Computed properties of CsLiHgF6 (P-31c)

CsLiHgF6 was derived from CsLiHgF6 (P312) by rearranging the Li and Hg atoms into a pattern of space group P-31c.

The geometry is from r2SCAN (VASP, 520 eV cutoff) under symmetry constraints. Values from the machine-learned potential PET-MAD-S 1.6 follow a separate relaxation.

Computing times, on virtual CPUs of a shared Intel Xeon server
Method | k-points | One run
r2SCAN (VASP) | 7×7×3 | 4.2 min on 16 CPUs
PET-MAD-S 1.6 | n/a | under 1 s on 1 CPU
One run is the wall time to compute the 18-atom cell from scratch, at fixed geometry with those k-points, plus any analysis of its bands, orbitals and charges, which differs between methods.

The density of states is a broadened average over interpolated bands, and can be 20% or more from the value at the Fermi level itself.

Method | Formation energy (eV/atom) | Volume per atom (Å³) | Bulk modulus (GPa) | Density of states within 0.4 eV of E_F (states/eV per atom)
r2SCAN | −1.916 | 18.59 | n/a | 0.60
PET-MAD-S 1.6 | −1.961 | 18.60 | 26 | n/a

It has no band gap in r2SCAN, and the states at the Fermi level are mainly F p and Hg d.

At 0 K, PET-MAD-S 1.6 finds no imaginary vibration in a supercell of 72 atoms.

data_CsLiHgF6
_symmetry_space_group_name_H-M 'P-31c'
_symmetry_Int_Tables_number 163
_cell_length_a 5.422
_cell_length_b 5.422
_cell_length_c 13.143
_cell_angle_alpha 90
_cell_angle_beta 90
_cell_angle_gamma 120
loop_
_atom_site_label
_atom_site_fract_x
_atom_site_fract_y
_atom_site_fract_z
Li1 0.3333 0.6667 0.25
Hg1 0.6667 0.3333 0.25
F1 0.0126 0.387 0.3389
Cs1 0 0 0